Computed properties of Au6Pt5 (Immm)

Au6Pt5 was modelled from Au6Cu5 (Immm) by replacing Cu by Pt.

How was it computed?
Structure relaxed by r2SCAN in the program VASP. Also run on that structure: SG4 (VASP). Relaxed separately: PBEsol (VASP) and the machine-learned potential MACE-MPA-0.

Computing times, on virtual CPUs of a shared AMD EPYC server
Method | k-points | One run
r2SCAN (VASP) | 8×8×8 | not given
r2SCAN (GPAW) | 8×8×8 | 29 min on 8 CPUs
PBEsol (VASP) | 8×8×8 | not given
SG4 (VASP) | 8×8×8 | not given
MACE-MPA-0 | n/a | under 1 s on 1 CPU
One run is the wall time to compute the 11-atom cell from scratch, at fixed geometry with those k-points, plus any analysis of its bands, orbitals and charges, which differs between methods.

SG4 is a GGA for solids, built on the semiclassical atom's expansion to fourth order. The density of states is a broadened average over interpolated bands, and can be 20% or more from the value at the Fermi level itself.

Where are the atoms?
data_Au6Pt5
_symmetry_space_group_name_H-M 'Immm'
_symmetry_Int_Tables_number 71
_cell_length_a 4.053
_cell_length_b 7.918
_cell_length_c 11.85
_cell_angle_alpha 90
_cell_angle_beta 90
_cell_angle_gamma 90
loop_
_atom_site_label
_atom_site_fract_x
_atom_site_fract_y
_atom_site_fract_z
Pt1 0 0 0
Pt2 0 0 0.324
Pt3 0.5 0 0.1584
Au1 0 0.2248 0.5
Au2 0 0.2615 0.1622

What does the calculation predict?
Method | Formation energy (eV/atom) | Volume per atom (Å³) | Bulk modulus (GPa) | Density of states within 0.4 eV of E_F (states/eV per atom)
r2SCAN | 0.121 | 17.29 | n/a | 0.72
PBEsol | 0.143 | 16.82 | n/a | 0.80
MACE-MPA-0 | 0.130 | 17.66 | 150 | n/a
SG4 | n/a | n/a | n/a | 0.83

It has no band gap in r2SCAN, and the states at the Fermi level are mainly Pt d and Au d. The force field EAM has no result, as it relaxes the crystal to another structure.

What is known of its stability?
At 0 K, MACE-MPA-0 finds no imaginary vibration in a supercell of 22 atoms. In r2SCAN it is unstable against its elements.